Mo3WPt8 (Immm)

This crystal was built from MoNi2 (P6/mmm) by replacing Ni by Pt, then replacing 25% of the Mo by W in an ordered pattern.

VASP relaxed the cell in r2SCAN, with PBE PAW potentials (Mo_sv, W_sv, Pt), a 450 eV cutoff, Gaussian smearing of 0.1 eV. A copy was also relaxed with the machine-learned potential PET-OMat-S.

Computing times, on virtual CPUs of a shared Intel Xeon server
Method | k-points | One run
r2SCAN (VASP) | 8×8×8 | not given
r2SCAN (GPAW) | 8×8×8 | 19 min on 8 CPUs
PET-OMat-S | n/a | under 1 s on 1 CPU
One run is the wall time to compute the 12-atom cell from scratch, at fixed geometry with those k-points, plus any analysis of its bands, orbitals and charges, which differs between methods.

The density of states is a broadened average over interpolated bands, and can be 20% or more from the value at the Fermi level itself.

The crystal is orthorhombic (Immm). Its primitive cell in extended XYZ format, in Å:
12
Lattice="4.4628 0 0 -2.2314 3.8637 5.3518 2.2314 -3.8637 5.3518" pbc="T T T"
Pt 2.231 -1.289 6.689
Pt 0 2.577 4.015
Pt 0 2.577 6.689
Pt 2.231 -1.289 4.014
Pt 4.463 -2.577 6.689
Pt 2.231 1.289 4.014
Pt 2.231 1.289 6.689
Pt 4.463 -2.577 4.015
W 0 0 0
Mo 0 0 2.683
Mo 0 0 5.352
Mo 0 0 8.02

Property | r2SCAN | PET-OMat-S
Formation energy (eV/atom) | −0.194 | −0.198
Volume per atom (Å³) | 15.38 | 15.58
Bulk modulus (GPa) | n/a | 266
Density of states within 0.4 eV of E_F (states/eV per atom) | 0.76 | n/a

It has no band gap in r2SCAN, and the states at the Fermi level are mainly Pt d and Mo d.

At 0 K, PET-OMat-S finds a vibration that is very soft or unstable.